Relaxed structures: CsB3H3

In CsB3H3, one B atom in 24 was replaced by C, Al or Si. All runs used one cell of 56 atoms, in which the atoms and the lattice relaxed.

CsB3H3 (Fm-3m), relaxed in PBEsol (GPAW):
{"group": "Fm-3m", "cell": {"a": 9.409}, "sites": [["B", "24e", 0, 0, 0.1297], ["Cs", "8c", 0.25, 0.25, 0.25], ["H", "24e", 0, 0, 0.2589]]}

C substituting for B in CsB3H3 (Fm-3m), 1 in 24, relaxed in r2SCAN (VASP):
{"group": "P4mm", "cell": {"a": 9.587, "c": 9.412}, "sites": [["B", "1a", 0, 0, 0.1287], ["B", "1a", 0, 0, 0.8694], ["B", "1b", 0.5, 0.5, 0.8716], ["B", "2c", 0, 0.5, 0.3684], ["B", "2c", 0, 0.5, 0.6282], ["B", "4e", 0, 0.1273, 0.9991], ["B", "4e", 0, 0.3727, 0.4984], ["B", "4f", 0.1273, 0.5, 0.4982], ["B", "4f", 0.373, 0.5, 0.0025], ["C", "1b", 0.5, 0.5, 0.1187], ["Cs", "4d", 0.2443, 0.2443, 0.2533], ["Cs", "4d", 0.2469, 0.2469, 0.7465], ["H", "1a", 0, 0, 0.2569], ["H", "1a", 0, 0, 0.7413], ["H", "1b", 0.5, 0.5, 0.2341], ["H", "1b", 0.5, 0.5, 0.7445], ["H", "2c", 0, 0.5, 0.2402], ["H", "2c", 0, 0.5, 0.7563], ["H", "4e", 0, 0.2469, 0.4984], ["H", "4e", 0, 0.2531, 0.9992], ["H", "4f", 0.2494, 0.5, 0.0184], ["H", "4f", 0.2532, 0.5, 0.4982]]}

C substituting for B in CsB3H3 (Fm-3m), 1 in 24, relaxed in PBEsol (GPAW):
{"group": "P4mm", "cell": {"a": 9.429, "c": 9.234}, "sites": [["B", "1a", 0, 0, 0.1313], ["B", "1a", 0, 0, 0.8669], ["B", "1b", 0.5, 0.5, 0.8692], ["B", "2c", 0, 0.5, 0.3657], ["B", "2c", 0, 0.5, 0.6306], ["B", "4e", 0, 0.1295, 0.9991], ["B", "4e", 0, 0.3705, 0.4983], ["B", "4f", 0.1295, 0.5, 0.4981], ["B", "4f", 0.3708, 0.5, 0.0026], ["C", "1b", 0.5, 0.5, 0.1207], ["Cs", "4d", 0.2439, 0.2439, 0.2533], ["Cs", "4d", 0.247, 0.247, 0.7465], ["H", "1a", 0, 0, 0.2631], ["H", "1a", 0, 0, 0.7352], ["H", "1b", 0.5, 0.5, 0.2394], ["H", "1b", 0.5, 0.5, 0.7384], ["H", "2c", 0, 0.5, 0.234], ["H", "2c", 0, 0.5, 0.7623], ["H", "4e", 0, 0.2414, 0.4983], ["H", "4e", 0, 0.2585, 0.9993], ["H", "4f", 0.244, 0.5, 0.019], ["H", "4f", 0.2586, 0.5, 0.4982]]}

Al substituting for B in CsB3H3 (Fm-3m), 1 in 24, relaxed in r2SCAN (VASP):
{"group": "P4mm", "cell": {"a": 9.761, "c": 9.406}, "sites": [["Al", "1b", 0.5, 0.5, 0.1806], ["B", "1a", 0, 0, 0.1202], ["B", "1a", 0, 0, 0.861], ["B", "1b", 0.5, 0.5, 0.8795], ["B", "2c", 0, 0.5, 0.3695], ["B", "2c", 0, 0.5, 0.6293], ["B", "4e", 0, 0.1249, 0.9908], ["B", "4e", 0, 0.3753, 0.4996], ["B", "4f", 0.125, 0.5, 0.4994], ["B", "4f", 0.3708, 0.5, 0.0022], ["Cs", "4d", 0.2373, 0.2373, 0.253], ["Cs", "4d", 0.2535, 0.2535, 0.7495], ["H", "1a", 0, 0, 0.2485], ["H", "1a", 0, 0, 0.733], ["H", "1b", 0.5, 0.5, 0.349], ["H", "1b", 0.5, 0.5, 0.7513], ["H", "2c", 0, 0.5, 0.2413], ["H", "2c", 0, 0.5, 0.7574], ["H", "4e", 0, 0.2484, 0.9915], ["H", "4e", 0, 0.2517, 0.5], ["H", "4f", 0.248, 0.5, 0.9854], ["H", "4f", 0.2485, 0.5, 0.4993]]}

Al substituting for B in CsB3H3 (Fm-3m), 1 in 24, relaxed in PBEsol (GPAW):
{"group": "P4mm", "cell": {"a": 9.601, "c": 9.245}, "sites": [["Al", "1b", 0.5, 0.5, 0.1856], ["B", "1a", 0, 0, 0.1222], ["B", "1a", 0, 0, 0.8583], ["B", "1b", 0.5, 0.5, 0.8777], ["B", "2c", 0, 0.5, 0.3669], ["B", "2c", 0, 0.5, 0.6314], ["B", "4e", 0, 0.127, 0.9904], ["B", "4e", 0, 0.3732, 0.4993], ["B", "4f", 0.1272, 0.5, 0.4991], ["B", "4f", 0.3688, 0.5, 0.0026], ["Cs", "4d", 0.2373, 0.2373, 0.2527], ["Cs", "4d", 0.2537, 0.2537, 0.7497], ["H", "1a", 0, 0, 0.2539], ["H", "1a", 0, 0, 0.727], ["H", "1b", 0.5, 0.5, 0.3587], ["H", "1b", 0.5, 0.5, 0.7462], ["H", "2c", 0, 0.5, 0.2354], ["H", "2c", 0, 0.5, 0.7629], ["H", "4e", 0, 0.2464, 0.4998], ["H", "4e", 0, 0.2537, 0.9912], ["H", "4f", 0.2428, 0.5, 0.9856], ["H", "4f", 0.2538, 0.5, 0.4988]]}

Si substituting for B in CsB3H3 (Fm-3m), 1 in 24, spin-polarized, relaxed in r2SCAN (VASP) (doubtful: the cell's symmetry or starting geometry may have kept it from a lower structure):
{"group": "P4mm", "cell": {"a": 9.656, "c": 9.559}, "sites": [["B", "1a", 0, 0, 0.1217], ["B", "1a", 0, 0, 0.8666], ["B", "1b", 0.5, 0.5, 0.8735], ["B", "2c", 0, 0.5, 0.3734], ["B", "2c", 0, 0.5, 0.6289], ["B", "4e", 0, 0.1263, 0.9943], ["B", "4e", 0, 0.3739, 0.5011], ["B", "4f", 0.1265, 0.5, 0.5011], ["B", "4f", 0.3695, 0.5, 0.9951], ["Cs", "4d", 0.2402, 0.2402, 0.2543], ["Cs", "4d", 0.2492, 0.2492, 0.7477], ["H", "1a", 0, 0, 0.2479], ["H", "1a", 0, 0, 0.7405], ["H", "1b", 0.5, 0.5, 0.3155], ["H", "1b", 0.5, 0.5, 0.7482], ["H", "2c", 0, 0.5, 0.2472], ["H", "2c", 0, 0.5, 0.755], ["H", "4e", 0, 0.2489, 0.5015], ["H", "4e", 0, 0.2512, 0.9946], ["H", "4f", 0.2453, 0.5, 0.9885], ["H", "4f", 0.2514, 0.5, 0.5009], ["Si", "1b", 0.5, 0.5, 0.1614]]}

Si substituting for B in CsB3H3 (Fm-3m), 1 in 24, spin-polarized, relaxed in PBEsol (GPAW) (doubtful):
{"group": "P4mm", "cell": {"a": 9.472, "c": 9.356}, "sites": [["B", "1a", 0, 0, 0.1238], ["B", "1a", 0, 0, 0.863], ["B", "1b", 0.5, 0.5, 0.876], ["B", "2c", 0, 0.5, 0.3692], ["B", "2c", 0, 0.5, 0.6305], ["B", "4e", 0, 0.1289, 0.9935], ["B", "4e", 0, 0.3713, 0.4999], ["B", "4f", 0.129, 0.5, 0.4998], ["B", "4f", 0.3659, 0.5, 0.9987], ["Cs", "4d", 0.2389, 0.2389, 0.2542], ["Cs", "4d", 0.2486, 0.2486, 0.7473], ["H", "1a", 0, 0, 0.254], ["H", "1a", 0, 0, 0.7331], ["H", "1b", 0.5, 0.5, 0.3257], ["H", "1b", 0.5, 0.5, 0.7467], ["H", "2c", 0, 0.5, 0.2392], ["H", "2c", 0, 0.5, 0.7605], ["H", "4e", 0, 0.2428, 0.5003], ["H", "4e", 0, 0.2573, 0.9938], ["H", "4f", 0.2385, 0.5, 0.9911], ["H", "4f", 0.2575, 0.5, 0.4996], ["Si", "1b", 0.5, 0.5, 0.1661]]}
